Computed properties of Al2VCr2N5 (R3m)

This crystal was built from Ti2VCr2N5 (R3m; itself made from TiN by substitution) by replacing Ti by Hf, then replacing Hf by Al.

Method
The geometry is from PBEsol (VASP, 520 eV cutoff) under symmetry constraints. Values from the machine-learned potential MACE-MPA-0 follow a separate relaxation.

Computing times, on virtual CPUs of a shared Intel Xeon server
Method | k-points | One run
PBEsol (VASP) | 12×12×12 | not given
r2SCAN (VASP) | 12×12×12 | not given
MACE-MPA-0 | n/a | under 1 s on 1 CPU
PBEsol+DMFT (w2dynamics) | 14×14×14 | 18 min on 8 CPUs
One run is the wall time to compute the 10-atom cell from scratch, at fixed geometry with those k-points, plus any analysis of its bands, orbitals and charges, which differs between methods. DMFT's k-points and times are for primitive cells, which can have fewer atoms, and one run covers its bands and all the iterations of its loop.

The spins were started parallel, and another order may lie lower.

Structure
The crystal is trigonal (R3m). Its primitive cell in JSON:
{"lattice_angstrom": [[1.4536, 2.5177, 0.0], [-1.4536, 2.5177, 0.0], [0.0, -1.6784, 11.6336]], "species": ["N", "N", "N", "N", "N", "Al", "Al", "V", "Cr", "Cr"], "fractional": [[0.2987, 0.2987, 0.896], [0.9, 0.9, 0.6999], [0.5019, 0.5019, 0.5057], [0.1003, 0.1003, 0.301], [0.7017, 0.7017, 0.1051], [0.5984, 0.5984, 0.7952], [0.4001, 0.4001, 0.2004], [0.8039, 0.8039, 0.4116], [0.9993, 0.9993, 0.998], [0.1957, 0.1957, 0.5872]]}

Properties
Property | Method and value
Formation energy (eV/atom) | MACE-MPA-0 gives −0.866
Volume per atom (Å³) | MACE-MPA-0 gives 8.57
Bulk modulus (GPa) | MACE-MPA-0 gives 186

Dynamical mean-field theory (PBEsol+DMFT in w2dynamics; U = 5.7 eV and J = 0.7 eV on Cr d; U = 5.8 eV and J = 0.64 eV on V d; a static U of 6 eV on N p) describes the paramagnet at 600 K. Such results depend on U and J, and some true Mott insulators stay metals. The paramagnet is a bad metal, in which d electrons of Cr scatter too strongly to form quasiparticles, so it has no mass enhancement. It has unscreened d moments of up to 2.8 μB.

Stability
At 0 K, MACE-MPA-0 finds it unstable, with imaginary vibration in a supercell of 40 atoms (down to 65i cm⁻¹).